Relaxed structures: CaMnIrGe2

The amount of Ni in CaMnIrGe2 was varied, by putting it in place of one Ir atom in cells of 45 and 25 atoms. In each cell the atoms and the lattice relaxed.

CaMnIrGe2 (I-4m2), spin-polarized, relaxed in HSE06 (doubtful):
{"group": "I-4m2", "cell": {"a": 4.087, "c": 10.921}, "sites": [["Ca", "2a", 0, 0, 0], ["Ge", "4e", 0, 0, 0.3831], ["Ir", "2d", 0, 0.5, 0.75], ["Mn", "2c", 0, 0.5, 0.25]]}

CaMnIrGe2 (I-4m2), spin-polarized, relaxed in HSE12s (doubtful):
{"group": "I-4m2", "cell": {"a": 4.114, "c": 10.936}, "sites": [["Ca", "2a", 0, 0, 0], ["Ge", "4e", 0, 0, 0.3839], ["Ir", "2d", 0, 0.5, 0.75], ["Mn", "2c", 0, 0.5, 0.25]]}

Ni substituting for Ir in CaMnIrGe2 (I-4m2), 11.1% Ni, spin-polarized, relaxed in PBEsol:
{"group": "I-4m2", "cell": {"a": 12.035, "c": 10.643}, "sites": [["Ca", "2a", 0, 0, 0], ["Ca", "8g", 0.1666, 0.1666, 0.5], ["Ca", "8i", 0, 0.3329, 0.9991], ["Ge", "4e", 0, 0, 0.3793], ["Ge", "8i", 0, 0.334, 0.3827], ["Ge", "8i", 0, 0.3386, 0.624], ["Ge", "16j", 0.1662, 0.1668, 0.1199], ["Ir", "8h", 0.1657, 0.3343, 0.25], ["Ir", "8i", 0, 0.1684, 0.7494], ["Mn", "2c", 0, 0.5, 0.25], ["Mn", "8h", 0.1677, 0.3323, 0.75], ["Mn", "8i", 0, 0.1677, 0.2509], ["Ni", "2d", 0, 0.5, 0.75]]}

Ni substituting for Ir in CaMnIrGe2 (I-4m2), 11.1% Ni, spin-polarized, relaxed in r2SCAN:
{"group": "I-4m2", "cell": {"a": 12.163, "c": 10.812}, "sites": [["Ca", "2a", 0, 0, 0], ["Ca", "8g", 0.1665, 0.1665, 0.5], ["Ca", "8i", 0, 0.333, 0.9989], ["Ge", "4e", 0, 0, 0.3807], ["Ge", "8i", 0, 0.3341, 0.3839], ["Ge", "8i", 0, 0.3379, 0.6232], ["Ge", "16j", 0.1657, 0.1672, 0.1188], ["Ir", "8h", 0.1653, 0.3347, 0.25], ["Ir", "8i", 0, 0.1676, 0.7501], ["Mn", "2c", 0, 0.5, 0.25], ["Mn", "8h", 0.1687, 0.3313, 0.75], ["Mn", "8i", 0, 0.1678, 0.2509], ["Ni", "2d", 0, 0.5, 0.75]]}

Ni substituting for Ir in CaMnIrGe2 (I-4m2), 20% Ni, spin-polarized, relaxed in PBEsol:
{"group": "I-4", "cell": {"a": 8.964, "c": 10.618}, "sites": [["Ca", "2a", 0, 0, 0], ["Ca", "8g", 0.1017, 0.2987, 0.5005], ["Ge", "4e", 0, 0, 0.3799], ["Ge", "8g", 0.0969, 0.3071, 0.1232], ["Ge", "8g", 0.0984, 0.3005, 0.8813], ["Ir", "8g", 0.1032, 0.8002, 0.7506], ["Mn", "2d", 0, 0.5, 0.75], ["Mn", "8g", 0.1001, 0.8016, 0.2493], ["Ni", "2c", 0, 0.5, 0.25]]}

Ni substituting for Ir in CaMnIrGe2 (I-4m2), 20% Ni, spin-polarized, relaxed in r2SCAN:
{"group": "I-4", "cell": {"a": 9.093, "c": 10.744}, "sites": [["Ca", "2a", 0, 0, 0], ["Ca", "8g", 0.1018, 0.2987, 0.5003], ["Ge", "4e", 0, 0, 0.3809], ["Ge", "8g", 0.0974, 0.3066, 0.1231], ["Ge", "8g", 0.0975, 0.3003, 0.8828], ["Ir", "8g", 0.1036, 0.7991, 0.7498], ["Mn", "2d", 0, 0.5, 0.75], ["Mn", "8g", 0.1005, 0.8041, 0.2491], ["Ni", "2c", 0, 0.5, 0.25]]}

Ni substituting for Ir in CaMnIrGe2 (I-4m2), 20% Ni, spin-polarized, relaxed in HSE06 (doubtful):
{"group": "I-4", "cell": {"a": 9.141, "c": 10.864}, "sites": [["Ca", "2a", 0, 0, 0], ["Ca", "8g", 0.1013, 0.2989, 0.5], ["Ge", "4e", 0, 0, 0.3829], ["Ge", "8g", 0.0976, 0.3001, 0.8852], ["Ge", "8g", 0.0987, 0.3046, 0.1198], ["Ir", "8g", 0.1031, 0.7986, 0.7492], ["Mn", "2d", 0, 0.5, 0.75], ["Mn", "8g", 0.1005, 0.8037, 0.2491], ["Ni", "2c", 0, 0.5, 0.25]]}

Ni substituting for Ir in CaMnIrGe2 (I-4m2), 20% Ni, spin-polarized, relaxed in HSE12s (doubtful):
{"group": "I-4", "cell": {"a": 9.214, "c": 10.944}, "sites": [["Ca", "2a", 0, 0, 0], ["Ca", "8g", 0.1, 0.2983, 0.5028], ["Ge", "4e", 0, 0, 0.3829], ["Ge", "8g", 0.0986, 0.2986, 0.8817], ["Ge", "8g", 0.1004, 0.2982, 0.1115], ["Ir", "8g", 0.104, 0.8014, 0.7491], ["Mn", "2d", 0, 0.5, 0.75], ["Mn", "8g", 0.0994, 0.7984, 0.2508], ["Ni", "2c", 0, 0.5, 0.25]]}
